Relaxed structures: Se

Biaxial strain was applied to pure Se in the (0001) plane. Positive strain is tensile. The atoms and the rest of the lattice relaxed, so that the only stress is the imposed one.

Se (P3221), relaxed in LDA (GPAW):
{"group": "P3_221", "cell": {"a": 3.926, "c": 5.122}, "sites": [["Se", "3b", 0, 0.2577, "5/6"]]}

Se (P3221), relaxed in optB88-vdW (SIESTA):
{"group": "P3_221", "cell": {"a": 4.218, "c": 5.241}, "sites": [["Se", "3b", 0, 0.2447, "5/6"]]}

Se (P3221), -1.2% biaxial strain in the (0001) plane, relaxed in PBE+D3(BJ) (VASP):
{"group": "P3_221", "cell": {"a": 4.012, "c": 5.168}, "sites": [["Se", "3b", 0, 0.2508, "5/6"]]}

Se (P3221), -1.2% biaxial strain in the (0001) plane, relaxed in LDA (GPAW):
{"group": "P3_221", "cell": {"a": 3.879, "c": 5.161}, "sites": [["Se", "3b", 0, 0.2603, "5/6"]]}

Se (P3221), -1.2% biaxial strain in the (0001) plane, relaxed in r2SCAN+rVV10 (our DFT code):
{"group": "P3_221", "cell": {"a": 4.244, "c": 5.067}, "sites": [["Se", "3b", 0, 0.2307, "5/6"]]}

Se (P3221), -1.2% biaxial strain in the (0001) plane, relaxed in optB88-vdW (SIESTA):
{"group": "P3_221", "cell": {"a": 4.168, "c": 5.279}, "sites": [["Se", "3b", 0, 0.247, "5/6"]]}

Se (P3221), -2.4% biaxial strain in the (0001) plane, relaxed in PBE+D3(BJ) (VASP):
{"group": "P3_221", "cell": {"a": 3.964, "c": 5.204}, "sites": [["Se", "3b", 0, 0.2535, "5/6"]]}

Se (P3221), -2.4% biaxial strain in the (0001) plane, relaxed in LDA (GPAW):
{"group": "P3_221", "cell": {"a": 3.832, "c": 5.204}, "sites": [["Se", "3b", 0, 0.2627, "5/6"]]}

Se (P3221), -2.4% biaxial strain in the (0001) plane, relaxed in r2SCAN+rVV10 (our DFT code):
{"group": "P3_221", "cell": {"a": 4.192, "c": 5.099}, "sites": [["Se", "3b", 0, 0.2329, "5/6"]]}

Se (P3221), -2.4% biaxial strain in the (0001) plane, relaxed in optB88-vdW (SIESTA):
{"group": "P3_221", "cell": {"a": 4.117, "c": 5.32}, "sites": [["Se", "3b", 0, 0.2495, "5/6"]]}

Se (P3221), -3.6% biaxial strain in the (0001) plane, relaxed in PBE+D3(BJ) (VASP):
{"group": "P3_221", "cell": {"a": 3.915, "c": 5.242}, "sites": [["Se", "3b", 0, 0.2562, "5/6"]]}

Se (P3221), -3.6% biaxial strain in the (0001) plane, relaxed in LDA (GPAW):
{"group": "P3_221", "cell": {"a": 3.785, "c": 5.247}, "sites": [["Se", "3b", 0, 0.2654, "5/6"]]}

Se (P3221), -3.6% biaxial strain in the (0001) plane, relaxed in r2SCAN+rVV10 (our DFT code) (doubtful: it relaxed to a cell whose proportions differ from the given one's by over 8%):
{"group": "P3_221", "cell": {"a": 4.141, "c": 5.133}, "sites": [["Se", "3b", 0, 0.2352, "5/6"]]}

Se (P3221), -3.6% biaxial strain in the (0001) plane, relaxed in optB88-vdW (SIESTA):
{"group": "P3_221", "cell": {"a": 4.066, "c": 5.363}, "sites": [["Se", "3b", 0, 0.2517, "5/6"]]}

Se (P3221), -3.6% biaxial strain in the (0001) plane, other dimensions held, relaxed in PBE+D3(BJ) (VASP):
{"group": "P3_221", "cell": {"a": 3.915, "c": 5.134}, "sites": [["Se", "3b", 0, 0.2602, "5/6"]]}

Se (P3221), -3.6% biaxial strain in the (0001) plane, other dimensions held, relaxed in LDA (GPAW):
{"group": "P3_221", "cell": {"a": 3.785, "c": 5.122}, "sites": [["Se", "3b", 0, 0.2702, "5/6"]]}

Se (P3221), -3.6% biaxial strain in the (0001) plane, other dimensions held, relaxed in r2SCAN+rVV10 (our DFT code):
{"group": "P3_221", "cell": {"a": 4.141, "c": 5.038}, "sites": [["Se", "3b", 0, 0.2383, "5/6"]]}

Se (P3221), -3.6% biaxial strain in the (0001) plane, other dimensions held, relaxed in optB88-vdW (SIESTA):
{"group": "P3_221", "cell": {"a": 4.066, "c": 5.241}, "sites": [["Se", "3b", 0, 0.2559, "5/6"]]}
